Computed properties of BaCa5Sr2Ta4O18 (P-6)

BaCa5Sr2Ta4O18 was built from Ba3SrTa2O9 (P63/m) by replacing 83.3% of the Ba by Ca in an ordered pattern.

How was it computed?
r2SCAN: meta-GGA DFT, gave the structure
HSE06: hybrid DFT, at the r2SCAN geometry
PBEsol: plane-wave DFT, relaxed for itself

Computing times, on virtual CPUs of a shared AMD EPYC server
Method | k-points | One run
r2SCAN | 4×4×1 | 81 s on 1 CPU
PBEsol | 4×4×1 | 64 s on 1 CPU
HSE06 | 2×2×1 | 56 s on 1 CPU
One run is the wall time to compute the 30-atom cell from scratch, at fixed geometry with those k-points, plus any analysis of its bands, orbitals and charges, which differs between methods.

Where are the atoms?
{"space_group": "P-6 (No. 174)", "abc_angstrom": [5.73, 5.73, 15.853], "angles": [90, 90, 120], "sites": [["O", "3j", 0.4254, 0.037, 0], ["O", "3k", 0.031, 0.5624, 0.5], ["O", "6l", 0.0578, 0.3528, 0.352], ["O", "6l", 0.3522, 0.2986, 0.1445], ["Sr", "2g", 0, 0, 0.2478], ["Ca", "1a", 0, 0, 0], ["Ba", "1b", 0, 0, 0.5], ["Ca", "2h", 0.3333, 0.6667, 0.1001], ["Ca", "2i", 0.6667, 0.3333, 0.3975], ["Ta", "2h", 0.3333, 0.6667, 0.4033], ["Ta", "2i", 0.6667, 0.3333, 0.0952]]}

What does the calculation predict?
Property | r2SCAN | HSE06 | PBEsol
Band gap (eV) | 4.95 | 6.00 | 4.39
Formation energy (eV/atom) | −3.290 | n/a | −3.099
Volume per atom (Å³) | 15.03 | n/a | 14.80
Bulk modulus (GPa) | n/a | n/a | 97
Harmonic-mean electron mass (m_e) | 1.765 | n/a | 1.510
Mean electronic permittivity | 3.43 | n/a | 3.71

In r2SCAN the gap is nearly direct; the valence edge is mainly O p.

What is known of its stability?
At 0 K, r2SCAN finds it unstable, with imaginary vibration at the zone centre (down to 70i cm⁻¹).